Relaxed structures: Zn4TeSe3

One point defect at a time was put into Zn4TeSe3: Zn vacancy; Te-on-Se antisite; Se-on-Te antisite. The perfect cell has 32 atoms. Its lattice was held, and the atoms relaxed.

A neutral Zn vacancy in Zn4TeSe3 (P-43m), 32-atom cell, spin-polarized, relaxed in r2SCAN (VASP):
{"group": "R3m", "cell": {"a": 16.349, "c": 10.012}, "sites": [["Se", "9b", 0.0815, 0.163, 0.9246], ["Se", "9b", 0.1644, 0.0822, 0.5816], ["Se", "18c", 0.0007, 0.2503, 0.2493], ["Te", "3a", 0, 0, 0.2269], ["Te", "9b", 0.1668, 0.3335, 0.5852], ["Zn", "9b", 0.0802, 0.1603, 0.6803], ["Zn", "9b", 0.1673, 0.3346, 0.3244], ["Zn", "9b", 0.1703, 0.0852, 0.3316], ["Zn", "18c", 0.0091, 0.2527, 0.0005]]}

A neutral Te-on-Se antisite in Zn4TeSe3 (P-43m), 32-atom cell, relaxed in r2SCAN (VASP):
{"group": "I-42m", "cell": {"a": 11.561, "c": 11.561}, "sites": [["Se", "2b", 0, 0, 0.5], ["Se", "4c", 0, 0.5, 0], ["Se", "16j", 0.0001, 0.2521, 0.2524], ["Te", "2a", 0, 0, 0], ["Te", "8i", 0.2484, 0.2484, 0.5003], ["Zn", "8i", 0.1198, 0.1198, 0.371], ["Zn", "8i", 0.1269, 0.1269, 0.863], ["Zn", "16j", 0.1191, 0.3792, 0.1284]]}

A neutral Se-on-Te antisite in Zn4TeSe3 (P-43m), 32-atom cell, relaxed in r2SCAN (VASP):
{"group": "I-43m", "cell": {"a": 11.561}, "sites": [["Se", "2a", 0, 0, 0], ["Se", "24g", 0.0001, 0.248, 0.248], ["Te", "6b", 0, 0, 0.5], ["Zn", "8c", 0.1231, 0.1231, 0.8769], ["Zn", "24g", 0.1291, 0.3695, 0.6305]]}

A neutral Se-on-Te antisite in Zn4TeSe3 (P-43m), 32-atom cell, relaxed in PBE (VASP):
{"group": "I-43m", "cell": {"a": 11.703}, "sites": [["Se", "2a", 0, 0, 0], ["Se", "24g", 0, 0.2481, 0.2481], ["Te", "6b", 0, 0, 0.5], ["Zn", "8c", 0.1231, 0.1231, 0.8769], ["Zn", "24g", 0.1293, 0.3698, 0.6302]]}
